Relaxed structures: Sn2Si3Ge5

In Sn2Si3Ge5, one Si atom in 9 (site 2 of 2) was replaced by B, Al or Sb. All runs used one cell of 30 atoms, in which the atoms and the lattice relaxed.

Sn2Si3Ge5 (I-4m2), relaxed in PBEsol (GPAW):
{"group": "I-4m2", "cell": {"a": 4.072, "c": 28.99}, "sites": [["Ge", "2d", 0, 0.5, 0.75], ["Ge", "4f", 0, 0.5, 0.1573], ["Ge", "4f", 0, 0.5, 0.5461], ["Si", "2b", 0, 0, 0.5], ["Si", "4e", 0, 0, 0.2966], ["Sn", "4e", 0, 0, 0.1017]]}

B substituting for Si (site 2 of 2) in Sn2Si3Ge5 (I-4m2), 1 in 9, relaxed in PBEsol (GPAW):
{"group": "F222", "cell": {"a": 5.685, "b": 17.006, "c": 28.998}, "sites": [["B", "4b", 0, 0, 0.5], ["Ge", "4c", 0.25, 0.25, 0.25], ["Ge", "8h", 0.25, 0.25, 0.0456], ["Ge", "8h", 0.25, 0.25, 0.6557], ["Ge", "8i", 0.25, 0.084, 0.75], ["Ge", "16k", 0.2241, 0.0742, 0.5404], ["Ge", "16k", 0.2461, 0.083, 0.1562], ["Si", "8f", 0, 0.1621, 0], ["Si", "8g", 0, 0, 0.2973], ["Si", "16k", 0, 0.1673, 0.7973], ["Sn", "8g", 0, 0, 0.0983], ["Sn", "16k", 0.0047, 0.1634, 0.5998]]}

Al substituting for Si (site 2 of 2) in Sn2Si3Ge5 (I-4m2), 1 in 9, relaxed in PBEsol (GPAW):
{"group": "F222", "cell": {"a": 5.766, "b": 17.248, "c": 29.193}, "sites": [["Al", "4b", 0, 0, 0.5], ["Ge", "4c", 0.25, 0.25, 0.25], ["Ge", "8h", 0.25, 0.25, 0.0458], ["Ge", "8h", 0.25, 0.25, 0.6584], ["Ge", "8i", 0.25, 0.0827, 0.75], ["Ge", "16k", 0.2434, 0.085, 0.9536], ["Ge", "16k", 0.2476, 0.0833, 0.3426], ["Si", "8f", 0, 0.1677, 0], ["Si", "8g", 0, 0, 0.2965], ["Si", "16k", 0.0006, 0.1661, 0.2036], ["Sn", "8g", 0, 0, 0.1021], ["Sn", "16k", 0.0039, 0.1673, 0.6017]]}

Sb substituting for Si (site 2 of 2) in Sn2Si3Ge5 (I-4m2), 1 in 9, relaxed in PBEsol (GPAW):
{"group": "F222", "cell": {"a": 5.832, "b": 17.445, "c": 29.029}, "sites": [["Ge", "4c", 0.25, 0.25, 0.25], ["Ge", "8h", 0.25, 0.25, 0.0463], ["Ge", "8h", 0.25, 0.25, 0.6593], ["Ge", "8i", 0.25, 0.0829, 0.75], ["Ge", "16k", 0.2298, 0.0906, 0.9495], ["Ge", "16k", 0.247, 0.0836, 0.3411], ["Sb", "4b", 0, 0, 0.5], ["Si", "8f", 0, 0.1698, 0], ["Si", "8g", 0, 0, 0.2957], ["Si", "16k", 0, 0.1662, 0.2043], ["Sn", "8g", 0, 0, 0.1047], ["Sn", "16k", 0.0033, 0.169, 0.3964]]}
